Relaxed structures: In2AlPAs2

The amount of Si in In2AlPAs2 was varied, by putting it in place of one P atom in cells of 36 and 24 atoms. In each cell the atoms and the lattice relaxed.

Si substituting for P in In2AlPAs2 (Cm), 16.7% Si, relaxed in PBE (GPAW):
36
Lattice="6.9785 -6.2973 -0.0309 6.9785 6.2973 -0.0309 -5.1229 0 10.822" pbc="T T T"
P 7.032 -2.098 0.066
Si 0.061 0 0.124
P 7.032 2.098 0.066
In 4.469 -2.108 0.402
In 11.467 0 0.375
In 4.469 2.108 0.402
As 10.632 -2.097 1.786
As 3.701 0 1.828
As 10.632 2.097 1.786
Al 8.181 -2.106 2.156
Al 1.246 0 2.244
Al 8.181 2.106 2.156
As 7.644 -4.191 3.447
As 7.659 0 3.423
As 7.644 4.191 3.447
In 5.053 -4.2 4.088
In 5.082 0 4.101
In 5.053 4.2 4.088
P 4.475 -2.098 5.482
P -2.503 0 5.514
P 4.475 2.098 5.482
In 1.916 -2.104 5.828
In 8.895 0 5.792
In 1.916 2.104 5.828
As 8.109 -2.099 7.199
As 1.119 0 7.229
As 8.109 2.099 7.199
Al 5.651 -2.089 7.561
Al -1.343 0 7.6
Al 5.651 2.089 7.561
As 5.098 -4.183 8.816
As 5.071 0 8.83
As 5.098 4.183 8.816
In 2.513 -4.219 9.517
In 2.497 0 9.513
In 2.513 4.219 9.517

Si substituting for P in In2AlPAs2 (Cm), 25% Si, relaxed in PBE (GPAW):
24
Lattice="-2.5364 -4.2188 5.3659 -2.5364 4.2188 5.3659 -11.4618 4.2188 -5.3887" pbc="T T T"
Si -11.39 4.219 -5.268
Al -10.157 4.219 -3.169
As -10.769 2.107 -1.943
In -13.375 2.111 -1.303
In -13.375 6.327 -1.303
P -6.947 2.106 0.095
P -13.945 4.219 0.075
In -2.488 0 0.369
In -9.515 2.105 0.414
As -10.243 0 1.848
As -3.313 2.087 1.81
As -10.311 4.219 1.797
Al -5.77 2.108 2.169
Al -12.773 4.219 2.154
As -6.279 0 3.442
As -13.305 2.112 3.423
As -6.342 4.219 3.41
In -8.856 0 4.112
In -8.92 4.219 4.071
P -9.484 2.113 5.461
In -5.041 0 5.818
In -12.051 2.114 5.78
As -5.85 2.132 7.176
Al -8.307 2.111 7.535
